Relaxed structures: BaCu3O4

The amount of Li in BaCu3O4 was varied, by putting it in place of one Cu atom (site 1 of 2) in cells of 32 and 16 atoms. In each cell the atoms and the lattice relaxed.

BaCu3O4 (Cmmm), spin-polarized, relaxed in r2SCAN+D4:
{"group": "Cmmm", "cell": {"a": 5.502, "b": 10.963, "c": 3.908}, "sites": [["Ba", "2a", 0, 0, 0], ["Cu", "2c", 0, 0.5, 0.5], ["Cu", "4j", 0, 0.2472, 0.5], ["O", "8q", 0.2424, 0.3721, 0.5]]}

Li substituting for Cu (site 1 of 2) in BaCu3O4 (Cmmm), 8.33% Li, spin-polarized, relaxed in r2SCAN:
{"group": "Fmmm", "cell": {"a": 7.896, "b": 10.981, "c": 21.967}, "sites": [["Ba", "8d", 0.25, 0, 0.25], ["Ba", "8e", 0.25, 0.25, 0], ["Cu", "4b", 0, 0, 0.5], ["Cu", "8c", 0, 0.25, 0.25], ["Cu", "8i", 0, 0, 0.1246], ["Cu", "8i", 0, 0, 0.3736], ["Cu", "16m", 0, 0.2498, 0.1237], ["Li", "4a", 0, 0, 0], ["O", "16m", 0, 0.1212, 0.4355], ["O", "16m", 0, 0.1246, 0.066], ["O", "16m", 0, 0.1278, 0.1859], ["O", "16m", 0, 0.1295, 0.3146]]}

Li substituting for Cu (site 1 of 2) in BaCu3O4 (Cmmm), 8.33% Li, spin-polarized, relaxed in PBEsol (doubtful):
{"group": "Fmmm", "cell": {"a": 7.837, "b": 10.933, "c": 21.853}, "sites": [["Ba", "8d", 0.25, 0, 0.25], ["Ba", "8e", 0.25, 0.25, 0], ["Cu", "4b", 0, 0, 0.5], ["Cu", "8c", 0, 0.25, 0.25], ["Cu", "8i", 0, 0, 0.1244], ["Cu", "8i", 0, 0, 0.3736], ["Cu", "16m", 0, 0.2496, 0.1235], ["Li", "4a", 0, 0, 0], ["O", "16m", 0, 0.1221, 0.4357], ["O", "16m", 0, 0.1253, 0.0655], ["O", "16m", 0, 0.127, 0.1855], ["O", "16m", 0, 0.1295, 0.315]]}

Li substituting for Cu (site 1 of 2) in BaCu3O4 (Cmmm), 8.33% Li, spin-polarized, relaxed in r2SCAN+D4:
{"group": "Fmmm", "cell": {"a": 7.808, "b": 10.966, "c": 21.941}, "sites": [["Ba", "8d", 0.25, 0, 0.25], ["Ba", "8e", 0.25, 0.25, 0], ["Cu", "4b", 0, 0, 0.5], ["Cu", "8c", 0, 0.25, 0.25], ["Cu", "8i", 0, 0, 0.1246], ["Cu", "8i", 0, 0, 0.3736], ["Cu", "16m", 0, 0.2497, 0.1237], ["Li", "4a", 0, 0, 0], ["O", "16m", 0, 0.1211, 0.4355], ["O", "16m", 0, 0.1244, 0.0659], ["O", "16m", 0, 0.1278, 0.1859], ["O", "16m", 0, 0.1296, 0.3146]]}

Li substituting for Cu (site 1 of 2) in BaCu3O4 (Cmmm), 16.7% Li, spin-polarized, relaxed in r2SCAN:
16
Lattice="2.7449 -5.4839 0 5.473 -0.0085 3.9406 -5.473 0.0085 3.9406" pbc="T T T"
Ba 0 0 0
O 1.378 -4.052 1.97
O 4.096 -4.023 1.97
Cu 0.006 -2.702 1.97
Cu 2.742 -2.73 1.97
O -1.425 -1.395 1.97
O 1.416 -1.438 1.97
Cu -2.736 0.004 1.97
Li 2.736 -0.004 1.97
Ba 0 0 3.941
O 4.17 -4.089 5.911
O 1.329 -4.046 5.911
Cu 0.003 -2.754 5.911
Cu 2.739 -2.782 5.911
O -1.351 -1.461 5.911
O 1.367 -1.432 5.911

Li substituting for Cu (site 1 of 2) in BaCu3O4 (Cmmm), 16.7% Li, spin-polarized, relaxed in PBEsol:
16
Lattice="2.7352 -5.4495 0 5.459 -0.0057 3.911 -5.459 0.0057 3.911" pbc="T T T"
Ba 0 0 0
O 1.358 -4.038 1.956
O 4.078 -4.016 1.956
Cu 0.008 -2.686 1.956
Cu 2.737 -2.712 1.956
O -1.416 -1.404 1.956
O 1.392 -1.427 1.956
Cu -2.73 0.003 1.956
Li 2.73 -0.003 1.956
Ba 0 0 3.911
O 1.343 -4.022 5.867
O 4.152 -4.045 5.867
Cu 2.728 -2.764 5.867
Cu -0.002 -2.738 5.867
O -1.343 -1.433 5.867
O 1.377 -1.412 5.867

Li substituting for Cu (site 1 of 2) in BaCu3O4 (Cmmm), 16.7% Li, spin-polarized, relaxed in r2SCAN+D4:
16
Lattice="2.7409 -5.4777 0 5.4664 -0.0077 3.9 -5.4664 0.0077 3.9" pbc="T T T"
Ba 0 0 0
O 1.377 -4.045 1.95
O 4.092 -4.018 1.95
Cu 0.005 -2.699 1.95
Cu 2.739 -2.726 1.95
O -1.425 -1.394 1.95
O 1.416 -1.435 1.95
Cu -2.733 0.004 1.95
Li 2.733 -0.004 1.95
Ba 0 0 3.9
O 4.166 -4.084 5.85
O 1.325 -4.043 5.85
Cu 0.002 -2.752 5.85
Cu 2.736 -2.779 5.85
O -1.351 -1.46 5.85
O 1.364 -1.433 5.85
